Crystal record: CsIn4Cl5 (I4/m)

This crystal was derived from RbIn4I5 (I4/m) by replacing Rb by Cs, then replacing I by Cl.

The geometry is from r2SCAN (our DFT code, 500 eV cutoff) under symmetry constraints. Single-point runs followed with the hybrid HSE06 (VASP). Values from PBEsol (our DFT code) follow a separate relaxation.

Computing times, on virtual CPUs of a shared AMD EPYC server
Method | k-points | One run
r2SCAN (our DFT code) | 4×4×4 | 39 s on 1 CPU
PBEsol (our DFT code) | 4×4×4 | 19 s on 1 CPU
LAK (VASP) | 4×4×4 | not given
HSE06 (VASP) | 2×2×2 | not given
HISS+SOC (our DFT code) | 2×2×2 | 95 s on 2 CPUs
One run is the wall time to compute the 10-atom cell from scratch, at fixed geometry with those k-points, plus any analysis of its bands, orbitals and charges, which differs between methods.

A machine-learned potential finds that this structure, once disturbed, distorts and gains at least 7 meV per atom.

Property | r2SCAN | HSE06 | PBEsol
Band gap (eV) | 2.41 | 2.89 | 1.93
Formation energy (eV/atom) | −1.175 | n/a | −1.003
Volume per atom (Å³) | 35.21 | n/a | 33.02
Harmonic-mean electron mass (m_e) | 0.633 | n/a | 0.593
Harmonic-mean hole mass (m_e) | 0.75 | n/a | 0.65
Mean electronic permittivity | 4.01 | n/a | 4.70

In r2SCAN the valence edge is mainly In s and Cl p; the conduction edge is mainly In p.

At 0 K, r2SCAN finds it unstable, with imaginary vibration at the zone centre (down to 53i cm⁻¹).

The crystal is tetragonal (I4/m). Its primitive cell in POSCAR format:
CsIn4Cl5
1.0
-5.1837 5.1837 -3.2762
5.1837 -5.1837 -3.2762
-5.1837 -5.1837 3.2762
Cs In Cl
1 4 5
Direct
0 0 0
0.1958 0.4072 0.603
0.8042 0.5928 0.397
0.5928 0.1958 0.7886
0.4072 0.8042 0.2114
0.5 0.5 0
0.0849 0.6666 0.7515
0.9151 0.3334 0.2485
0.3334 0.0849 0.4182
0.6666 0.9151 0.5818

Cs has 6 Cl at 3.28 to 3.57 Å; In has 6 Cl at 2.93 to 3.63 Å.